Crystal record: GaB2Al3Sb6 (P31m)

GaB2Al3Sb6 was derived from GaAlAs2 (P3m1; itself made from GaAs by substitution) by replacing 66.7% of the Ga by B in an ordered pattern, then replacing As by Sb.

We optimised the atoms and lattice with plane-wave PBEsol in VASP, keeping the symmetry. For comparison we relaxed it with the machine-learned potential PET-OMat-S.

Computing times, on virtual CPUs of a shared server
Method | k-points | One run
PBEsol (VASP) | 4×4×4 | 2.8 min on 1 CPU
revTPSS (VASP) | 4×4×4 | 3.3 min on 2 CPUs
PET-OMat-S | n/a | under 1 s on 1 CPU
One run is the wall time to compute the 12-atom cell from scratch, at fixed geometry with those k-points, plus any analysis of its bands, orbitals and charges, which differs between methods.

Property | PBEsol | PET-OMat-S
Formation energy (eV/atom) | 0.172 | 0.143
Volume per atom (Å³) | 25.02 | 25.97
Bulk modulus (GPa) | n/a | 56

It has no band gap in PBEsol.

At 0 K, PET-OMat-S finds no imaginary vibration in a supercell of 24 atoms. In PBEsol it is unstable against its elements.

The crystal is trigonal (P31m). Its primitive cell in POSCAR format:
GaB2Al3Sb6
1.0
0 0 6.8768
0 7.1005 0
-6.1492 3.5502 0
Al B Ga Sb
3 2 1 6
Direct
0.503 0.3477 0.6667
0.503 0.6523 0.0143
0.503 0 0.319
0.9994 0.3333 0
0.9994 0.6667 0.3333
0.0038 0 0.6667
0.3328 0.3333 0
0.3328 0.6667 0.3333
0.3902 0 0.6667
0.8922 0.372 0.6667
0.8922 0.628 0.0387
0.8922 0 0.2946

Al has 4 Sb at 2.59 to 2.68 Å; Ga has 4 Sb at 2.66 to 2.75 Å; B has 4 Sb at 2.29 to 2.36 Å.